Trigonal InBiTe from first principles

This crystal was derived from InBiSe (P3m1; itself made from Bi2Se by substitution) by replacing Se by Te.

Method
VASP relaxed the cell in PBEsol, with PBE PAW potentials (In_d, Te, Bi_d), a 450 eV cutoff, Gaussian smearing of 0.1 eV. A copy was also relaxed with the machine-learned potential PET-OMAD-S.

Computing times, on virtual CPUs of a shared server
Method | k-points | One run
PBEsol (VASP) | 8×8×1 | 4 min on 2 CPUs
PET-OMAD-S | n/a | under 1 s on 1 CPU
One run is the wall time to compute the 12-atom cell from scratch, at fixed geometry with those k-points, plus any analysis of its bands, orbitals and charges, which differs between methods.

A machine-learned potential finds that this structure, once disturbed, distorts and gains at least 23 meV per atom. The density of states is a broadened average over interpolated bands, and can be 20% or more from the value at the Fermi level itself.

Properties
Property | PBEsol | PET-OMAD-S
Formation energy (eV/atom) | −0.077 | −0.087
Volume per atom (Å³) | 30.72 | 30.59
Bulk modulus (GPa) | n/a | 41
Density of states within 0.4 eV of E_F (states/eV per atom) | 0.53 | n/a

It has no band gap in PBEsol, and the states at the Fermi level are mainly Bi p and Te p.

Stability
At 0 K, PET-OMAD-S finds no imaginary vibration in a supercell of 48 atoms.

Structure
The crystal is trigonal (P3m1). Its primitive cell in extended XYZ format, in Å:
12
Lattice="2.1836 3.7821 0 -4.3672 0 0 0 0 22.3223" pbc="T T T"
Te -2.184 1.261 17.805
Te 0 2.521 4.649
Te 0 0 8.101
Te 0 0 13.96
In -2.184 1.261 11.953
In -2.184 1.261 6.482
In -2.184 1.261 0.88
In 0 0 19.674
Bi 0 2.521 10.299
Bi 0 2.521 15.846
Bi 0 2.521 21.566
Bi 0 0 2.72